Relaxed structures: CdF2

A uniaxial stress strained a sheet of CdF2 along a shortest lattice vector. Positive strain is tensile. The atoms and the rest of the lattice relaxed, so that the only stress is the imposed one.

A sheet of CdF2, relaxed in PBE+D3 (VASP):
3
Lattice="-1.7807 -3.0842 0 3.5613 0 0 0 0 15.4" pbc="T T F"
F 1.781 -1.028 6.7
Cd 0 0 7.7
F 0 -2.056 8.699

A sheet of CdF2, relaxed in RPBE (SIESTA):
3
Lattice="-1.8005 -3.1185 0 3.6009 0 0 0 0 15.4" pbc="T T F"
F 1.8 -1.039 6.684
Cd 0 0 7.7
F 0 -2.079 8.716

A sheet of CdF2, +0.8% uniaxial strain along a shortest lattice vector, relaxed in PBE (GPAW):
3
Lattice="-1.7852 -3.0582 0 3.5704 0 0 0 0 15.4" pbc="T T F"
F 1.785 -1.017 6.705
Cd 0 0 7.7
F 0 -2.041 8.695

A sheet of CdF2, +0.8% uniaxial strain along a shortest lattice vector, relaxed in r2SCAN (VASP):
3
Lattice="-1.7718 -3.0359 0 3.5435 0 0 0 0 15.4" pbc="T T F"
F 1.772 -1.008 6.721
Cd 0 0 7.7
F 0 -2.028 8.679

A sheet of CdF2, +0.8% uniaxial strain along a shortest lattice vector, relaxed in RPBE (SIESTA):
3
Lattice="-1.815 -3.1088 0 3.63 0 0 0 0 15.4" pbc="T T F"
F 1.815 -1.033 6.689
Cd 0 0 7.7
F 0 -2.075 8.711

A sheet of CdF2, +1.6% uniaxial strain along a shortest lattice vector, relaxed in PBE (GPAW):
3
Lattice="-1.7994 -3.0493 0 3.5988 0 0 0 0 15.4" pbc="T T F"
F 1.799 -1.013 6.71
Cd 0 0 7.7
F 0 -2.037 8.69

A sheet of CdF2, +1.6% uniaxial strain along a shortest lattice vector, relaxed in r2SCAN (VASP):
3
Lattice="-1.7858 -3.0269 0 3.5717 0 0 0 0 15.4" pbc="T T F"
F 1.786 -1.001 6.727
Cd 0 0 7.7
F 0 -2.026 8.673

A sheet of CdF2, +1.6% uniaxial strain along a shortest lattice vector, relaxed in RPBE (SIESTA):
3
Lattice="-1.8294 -3.0998 0 3.6588 0 0 0 0 15.4" pbc="T T F"
F 1.829 -1.028 6.695
Cd 0 0 7.7
F 0 -2.072 8.705

A sheet of CdF2, +3.2% uniaxial strain along a shortest lattice vector, relaxed in PBE (GPAW):
3
Lattice="-1.8277 -3.0317 0 3.6554 0 0 0 0 15.4" pbc="T T F"
F 1.828 -1.004 6.721
Cd 0 0 7.7
F 0 -2.028 8.679

A sheet of CdF2, +3.2% uniaxial strain along a shortest lattice vector, relaxed in PBE+D3 (VASP):
3
Lattice="-1.8376 -3.0483 0 3.6752 0 0 0 0 15.4" pbc="T T F"
F 1.838 -1.007 6.722
Cd 0 0 7.7
F 0 -2.041 8.678

A sheet of CdF2, +3.2% uniaxial strain along a shortest lattice vector, relaxed in r2SCAN (VASP):
3
Lattice="-1.814 -3.0089 0 3.6279 0 0 0 0 15.4" pbc="T T F"
F 1.814 -0.989 6.738
Cd 0 0 7.7
F 0 -2.02 8.662

A sheet of CdF2, +3.2% uniaxial strain along a shortest lattice vector, relaxed in RPBE (SIESTA):
3
Lattice="-1.8582 -3.0824 0 3.7165 0 0 0 0 15.4" pbc="T T F"
F 1.858 -1.02 6.705
Cd 0 0 7.7
F 0 -2.063 8.695

A sheet of CdF2, +3.2% uniaxial strain along a shortest lattice vector, other dimensions held, relaxed in PBE (GPAW):
3
Lattice="-1.8277 -3.0675 0 3.6554 0 0 0 0 15.4" pbc="T T F"
F 1.828 -1.02 6.736
Cd 0 0 7.7
F 0 -2.048 8.664

A sheet of CdF2, +3.2% uniaxial strain along a shortest lattice vector, other dimensions held, relaxed in r2SCAN (VASP):
3
Lattice="-1.814 -3.0444 0 3.6279 0 0 0 0 15.4" pbc="T T F"
F 1.814 -1.006 6.752
Cd 0 0 7.7
F 0 -2.038 8.648

A sheet of CdF2, +3.2% uniaxial strain along a shortest lattice vector, other dimensions held, relaxed in RPBE (SIESTA):
3
Lattice="-1.8582 -3.1187 0 3.7165 0 0 0 0 15.4" pbc="T T F"
F 1.858 -1.036 6.717
Cd 0 0 7.7
F 0 -2.083 8.683
